Relaxed structures: LaVO3

Films of LaVO3 with (100) faces were cut to different thicknesses. Each has the bulk's composition, and bare surfaces. The in-plane lattice was held at the bulk's, and all atoms relaxed.

LaVO3 (Pnma), spin-polarized, not the ground state, relaxed in PBEsol:
{"group": "Pnma", "cell": {"a": 5.496, "b": 7.771, "c": 5.489}, "sites": [["La", "4c", 0.031, 0.25, 0.4942], ["O", "4c", 0.0127, 0.75, 0.0719], ["O", "8d", 0.218, 0.5382, 0.7181], ["V", "4a", 0, 0, 0]]}

LaVO3 (Pnma), spin-polarized, not the ground state, relaxed in r2SCAN:
{"group": "Pnma", "cell": {"a": 5.468, "b": 7.973, "c": 5.54}, "sites": [["La", "4c", 0.0252, 0.25, 0.4969], ["O", "4c", 0.0133, 0.75, 0.0763], ["O", "8d", 0.2219, 0.5408, 0.7227], ["V", "4a", 0, 0, 0]]}

The (100) surface of LaVO3 (Pnma), 5.5 Å film, spin-polarized, not the ground state, relaxed in PBEsol:
20
Lattice="7.7711 0 0 0 5.4893 0 0 0 18.1417" pbc="T T F"
O 3.886 3.89 6.708
O 7.77 3.89 6.708
La 1.943 2.878 7.575
La 5.828 2.876 7.578
V -0.001 5.323 7.906
V 3.886 5.323 7.906
O 1.943 5.39 7.943
O 5.828 5.395 7.941
O 0.002 1.731 8.504
O 3.884 1.731 8.504
O 3.887 4.475 9.637
O 7.769 4.475 9.637
V 0.001 2.578 10.236
V 3.885 2.578 10.236
O 5.828 2.646 10.199
O 1.943 2.65 10.2
La 1.943 0.132 10.564
La 5.828 0.133 10.567
O 0.001 1.145 11.434
O 3.885 1.145 11.434

The (100) surface of LaVO3 (Pnma), 8.2 Å film, spin-polarized, not the ground state, relaxed in PBEsol:
30
Lattice="7.7711 0 0 0 5.4893 0 0 0 20.8901" pbc="T T F"
O 3.966 3.662 6.761
O 7.691 3.662 6.761
O 5.828 0.21 7.483
La 1.943 2.781 7.588
O 1.943 5.262 7.705
V 3.964 5.289 7.701
V 7.693 5.289 7.701
La 5.828 2.698 7.836
O 0.183 1.544 8.83
O 3.703 1.544 8.83
O 4.203 4.351 9.347
O 7.453 4.351 9.347
La 1.943 0.054 10.183
O 1.943 3.103 10.327
V 0 2.745 10.445
V 3.886 2.745 10.445
O 5.828 2.386 10.563
La 5.828 5.435 10.707
O 0.318 1.138 11.543
O 3.568 1.138 11.543
O 4.068 3.945 12.06
O 7.588 3.945 12.06
La 1.943 2.791 13.054
V 0.078 0.2 13.189
V 3.807 0.2 13.189
O 5.828 0.227 13.185
La 5.828 2.708 13.302
O 1.943 5.28 13.407
O 0.081 1.828 14.129
O 3.805 1.828 14.129

The (100) surface of LaVO3 (Pnma), 8.2 Å film, spin-polarized, not the ground state, relaxed in r2SCAN:
30
Lattice="7.9751 0 0 0 5.5384 0 0 0 20.8901" pbc="T T F"
O 4.071 3.788 6.762
O 7.891 3.788 6.762
O 5.981 0.346 7.473
La 1.994 2.892 7.652
V 4.087 5.396 7.674
V 7.875 5.396 7.674
O 1.994 5.303 7.8
La 5.981 2.778 7.871
O 0.159 1.59 8.807
O 3.828 1.59 8.807
O 4.357 4.377 9.336
O 7.606 4.377 9.336
La 1.994 0.055 10.219
O 1.994 3.168 10.272
V 0 2.769 10.445
V 3.988 2.769 10.445
O 5.981 2.371 10.618
La 5.981 5.483 10.671
O 0.369 1.162 11.554
O 3.618 1.162 11.554
O 4.147 3.949 12.083
O 7.816 3.949 12.083
La 1.994 2.761 13.019
O 5.981 0.235 13.09
V 0.1 0.143 13.216
V 3.888 0.143 13.216
La 5.981 2.646 13.238
O 1.994 5.192 13.417
O 0.084 1.751 14.129
O 3.904 1.751 14.129

The (100) surface of LaVO3 (Pnma), 11.0 Å film, spin-polarized, not the ground state, relaxed in PBEsol:
40
Lattice="7.7711 0 0 0 5.4893 0 0 0 23.6385" pbc="T T F"
O 3.976 3.718 6.755
O 7.68 3.718 6.755
O 5.828 0.246 7.537
La 1.943 2.83 7.552
O 1.943 5.286 7.695
V 3.951 5.339 7.707
V 7.706 5.339 7.707
La 5.828 2.748 7.813
O 0.236 1.592 8.82
O 3.649 1.592 8.82
O 4.15 4.432 9.373
O 7.507 4.432 9.373
La 1.943 0.117 10.21
O 5.828 2.427 10.358
V 3.898 2.763 10.416
V 7.759 2.763 10.416
O 1.943 3.129 10.4
La 5.828 0.027 10.691
O 0.27 1.197 11.604
O 3.615 1.197 11.604
O 4.156 3.942 12.035
O 7.501 3.942 12.035
La 1.943 2.772 12.947
V 0.012 0.019 13.222
V 3.873 0.019 13.222
O 5.828 0.384 13.238
O 1.943 5.172 13.281
La 5.828 2.862 13.428
O 0.264 1.687 14.266
O 3.622 1.687 14.266
O 4.122 4.337 14.818
O 7.535 4.337 14.818
La 1.943 0.003 15.826
O 5.828 2.542 15.943
V 0.065 2.594 15.932
V 3.82 2.594 15.932
La 5.828 0.085 16.086
O 1.943 2.991 16.102
O 0.091 0.973 16.884
O 3.795 0.973 16.884

The (100) surface of LaVO3 (Pnma), 11.0 Å film, spin-polarized, not the ground state, relaxed in r2SCAN:
40
Lattice="7.9751 0 0 0 5.5384 0 0 0 23.6385" pbc="T T F"
O 4.078 3.809 6.756
O 7.885 3.809 6.756
O 5.981 0.351 7.512
La 1.994 2.909 7.622
V 4.076 5.407 7.689
V 7.887 5.407 7.689
La 5.981 2.783 7.841
O 1.994 5.276 7.823
O 0.219 1.603 8.777
O 3.768 1.603 8.777
O 4.317 4.425 9.362
O 7.646 4.425 9.362
La 1.994 0.093 10.252
O 5.981 2.375 10.361
V 4.005 2.773 10.408
V 7.958 2.773 10.408
O 1.994 3.173 10.366
La 5.981 5.534 10.689
O 0.29 1.196 11.593
O 3.697 1.196 11.593
O 4.278 3.966 12.046
O 7.685 3.966 12.046
La 1.994 2.765 12.95
V 0.017 0.004 13.231
V 3.97 0.004 13.231
O 5.981 0.404 13.273
O 1.994 5.145 13.277
La 5.981 2.862 13.386
O 0.329 1.656 14.277
O 3.658 1.656 14.277
O 4.207 4.373 14.861
O 7.756 4.373 14.861
La 1.994 0.014 15.797
O 5.981 2.507 15.816
V 0.088 2.638 15.949
V 3.899 2.638 15.949
La 5.981 0.14 16.016
O 1.994 3.121 16.126
O 0.09 1.039 16.882
O 3.897 1.039 16.882
